Relaxed structures: CdAl2Se4

In CdAl2Se4, every Cd atom was replaced by Zn or Hg. Each began in the structure of CdAl2Se4, and the atoms and the lattice relaxed within its symmetry.

CdAl2Se4 (I-4), relaxed in PBEsol+D3 (SIESTA):
{"group": "I-4", "cell": {"a": 5.703, "c": 10.726}, "sites": [["Al", "2b", 0, 0, 0.5], ["Al", "2d", 0, 0.5, 0.75], ["Cd", "2a", 0, 0, 0], ["Se", "8g", 0.2208, 0.2446, 0.3592]]}

ZnAl2Se4 (I-4), relaxed in PBEsol+D3 (SIESTA):
{"group": "I-4", "cell": {"a": 5.491, "c": 10.836}, "sites": [["Al", "2b", 0, 0, 0.5], ["Al", "2d", 0, 0.5, 0.75], ["Se", "8g", 0.2285, 0.2623, 0.3644], ["Zn", "2a", 0, 0, 0]]}

HgAl2Se4 (I-4), relaxed in PBEsol+D3 (SIESTA):
{"group": "I-4", "cell": {"a": 5.705, "c": 10.729}, "sites": [["Al", "2b", 0, 0, 0.5], ["Al", "2d", 0, 0.5, 0.75], ["Hg", "2a", 0, 0, 0], ["Se", "8g", 0.2175, 0.244, 0.3575]]}

ZnAl2Se4 (I-4), held on the lattice of CdAl2Se4, relaxed in PBEsol (VASP):
{"group": "I-4", "cell": {"a": 5.743, "c": 10.738}, "sites": [["Al", "2b", 0, 0, 0.5], ["Al", "2d", 0, 0.5, 0.75], ["Se", "8g", 0.242, 0.2483, 0.369], ["Zn", "2a", 0, 0, 0]]}

ZnAl2Se4 (I-4), held on the lattice of CdAl2Se4, relaxed in LDA (GPAW):
{"group": "I-4", "cell": {"a": 5.649, "c": 10.67}, "sites": [["Al", "2b", 0, 0, 0.5], ["Al", "2d", 0, 0.5, 0.75], ["Se", "8g", 0.2407, 0.2525, 0.3686], ["Zn", "2a", 0, 0, 0]]}

ZnAl2Se4 (I-4), held on the lattice of CdAl2Se4, relaxed in PBEsol+D3 (SIESTA):
{"group": "I-4", "cell": {"a": 5.704, "c": 10.723}, "sites": [["Al", "2b", 0, 0, 0.5], ["Al", "2d", 0, 0.5, 0.75], ["Se", "8g", 0.2356, 0.2534, 0.3662], ["Zn", "2a", 0, 0, 0]]}
